Relaxed structures: AuInGe2N4

In AuInGe2N4, one In atom in 4 was replaced by Mg or Zn. All runs used one cell of 32 atoms, in which the atoms and the lattice relaxed.

AuInGe2N4 (I-4), relaxed in PBEsol:
{"group": "I-4", "cell": {"a": 4.816, "c": 8.875}, "sites": [["Au", "2d", 0, 0.5, 0.75], ["Ge", "2a", 0, 0, 0], ["Ge", "2c", 0, 0.5, 0.25], ["In", "2b", 0, 0, 0.5], ["N", "8g", 0.1863, 0.2613, 0.1199]]}

Mg substituting for In in AuInGe2N4 (I-4), 1 in 4, relaxed in PBEsol:
{"group": "I-4", "cell": {"a": 6.831, "c": 17.542}, "sites": [["Au", "8g", 0.2453, 0.2489, 0.1062], ["Ge", "4e", 0, 0, 0.2505], ["Ge", "4f", 0, 0.5, 0.0013], ["Ge", "8g", 0.247, 0.7509, 0.1267], ["In", "2b", 0, 0, 0.5], ["In", "2c", 0, 0.5, 0.25], ["In", "2d", 0, 0.5, 0.75], ["Mg", "2a", 0, 0, 0], ["N", "8g", 0.0331, 0.2241, 0.8096], ["N", "8g", 0.0335, 0.2248, 0.3103], ["N", "8g", 0.0377, 0.7217, 0.5627], ["N", "8g", 0.0405, 0.7275, 0.0596]]}

Zn substituting for In in AuInGe2N4 (I-4), 1 in 4, relaxed in PBEsol:
{"group": "I-4", "cell": {"a": 6.811, "c": 17.567}, "sites": [["Au", "8g", 0.2465, 0.2499, 0.1073], ["Ge", "4e", 0, 0, 0.2512], ["Ge", "4f", 0, 0.5, 0.0008], ["Ge", "8g", 0.2455, 0.7533, 0.1262], ["In", "2b", 0, 0, 0.5], ["In", "2c", 0, 0.5, 0.25], ["In", "2d", 0, 0.5, 0.75], ["N", "8g", 0.032, 0.2237, 0.8095], ["N", "8g", 0.0353, 0.2257, 0.3108], ["N", "8g", 0.0386, 0.7218, 0.5625], ["N", "8g", 0.0392, 0.731, 0.0584], ["Zn", "2a", 0, 0, 0]]}
